Relaxed structures: Hf2FeIr

In Hf2FeIr, every Hf atom was replaced by Sc, Zr or Nb. Each began in the structure of Hf2FeIr, and the atoms and the lattice relaxed within its symmetry.

Nb2FeIr (P4/mmm), held on the lattice of Hf2FeIr, spin-polarized, relaxed in PBEsol (VASP) (doubtful):
{"group": "P4/mmm", "cell": {"a": 4.477, "c": 3.217}, "sites": [["Fe", "1a", 0, 0, 0], ["Ir", "1c", 0.5, 0.5, 0], ["Nb", "2e", 0, 0.5, 0.5]]}
